Crystal record: MgP2O6 (P42/mnm)

This crystal was derived from MgSb2O6 (P42/mnm) by replacing Sb by P.

PBEsol: plane-wave DFT (VASP), gave the structure
HSEsol: hybrid DFT (VASP), at the PBEsol geometry
MACE-MPA-0: machine-learned potential, relaxed for itself

Computing times, on virtual CPUs of a shared server
Method | k-points | One run
PBEsol (VASP) | 5×5×2 | 91 s on 1 CPU
HSEsol (VASP) | 3×3×1 | 5.8 min on 1 CPU
MACE-MPA-0 | n/a | under 1 s on 1 CPU
One run is the wall time to compute the 18-atom cell from scratch, at fixed geometry with those k-points, plus any analysis of its bands, orbitals and charges, which differs between methods.

The formation energy's elemental references include orthorhombic P.

data_MgP2O6
_symmetry_space_group_name_H-M 'P42/mnm'
_symmetry_Int_Tables_number 136
_cell_length_a 4.243
_cell_length_b 4.243
_cell_length_c 8.064
_cell_angle_alpha 90
_cell_angle_beta 90
_cell_angle_gamma 90
loop_
_atom_site_label
_atom_site_fract_x
_atom_site_fract_y
_atom_site_fract_z
O1 0.294 0.294 0.3158
O2 0.3241 0.3241 0
Mg1 0 0 0
P1 0 0 0.3309

Mg has 6 O at 1.93 to 1.94 Å; P has 6 O at 1.71 to 1.77 Å.

Property | Method and value
Band gap (eV) | PBEsol gives 2.59, HSEsol gives 4.56
Formation energy (eV/atom) | PBEsol gives −2.097, MACE-MPA-0 gives −2.069
Volume per atom (Å³) | PBEsol gives 8.07, MACE-MPA-0 gives 8.22
Mean static permittivity | PBEsol gives 17.5
Bulk modulus (GPa) | PBEsol gives 242, MACE-MPA-0 gives 230
Harmonic-mean electron mass (m_e) | PBEsol gives 0.473
Harmonic-mean hole mass (m_e) | PBEsol gives 1.63
Long-wavelength refractive index | PBEsol gives 1.93
Shear modulus (GPa) | PBEsol gives 141, MACE-MPA-0 gives 162

In PBEsol the gap is direct; the valence edge is mainly O p; the conduction edge is mainly P s, O s and O p.

At 0 K, PBEsol finds no imaginary vibration at the zone centre.